Relaxed structures: Co4Pd2Ni

The amount of Ir in Co4Pd2Ni was varied, by putting it in place of one Co atom (next to 9 Co and 3 Ni) in cells of 28 and 7 atoms. In each cell the atoms and the lattice relaxed.

Ir substituting for Co (next to 9 Co and 3 Ni) in Co4Pd2Ni (R3m), 6.25% Ir, spin-polarized, relaxed in PBEsol:
{"group": "R3m", "cell": {"a": 5.153, "c": 43.603}, "sites": [["Co", "3a", 0, 0, 0.7096], ["Co", "3a", 0, 0, 0.8616], ["Co", "3a", 0, 0, 0.9979], ["Co", "9b", 0.0005, 0.5003, 0.7089], ["Co", "9b", 0.1672, 0.3343, 0.6194], ["Co", "9b", 0.1673, 0.3346, 0.1954], ["Co", "9b", 0.1712, 0.3423, 0.3319], ["Ir", "3a", 0, 0, 0.286], ["Ni", "3a", 0, 0, 0.5735], ["Ni", "9b", 0.0053, 0.5026, 0.573], ["Pd", "3a", 0, 0, 0.1467], ["Pd", "3a", 0, 0, 0.4247], ["Pd", "9b", 0.0002, 0.5001, 0.1464], ["Pd", "9b", 0.1668, 0.3336, 0.7583]]}

Ir substituting for Co (next to 9 Co and 3 Ni) in Co4Pd2Ni (R3m), 25% Ir, spin-polarized, relaxed in PBEsol:
7
Lattice="-2.6184 0 0 1.3092 -2.2676 0 1.3092 0.7559 14.6028" pbc="T T T"
Co 0 0 0.023
Co 0 -1.512 1.908
Pd -1.309 -0.756 4.032
Pd 0 0 6.398
Co 0 -1.512 8.503
Ni 1.309 -0.756 10.414
Ir 0 0 12.53
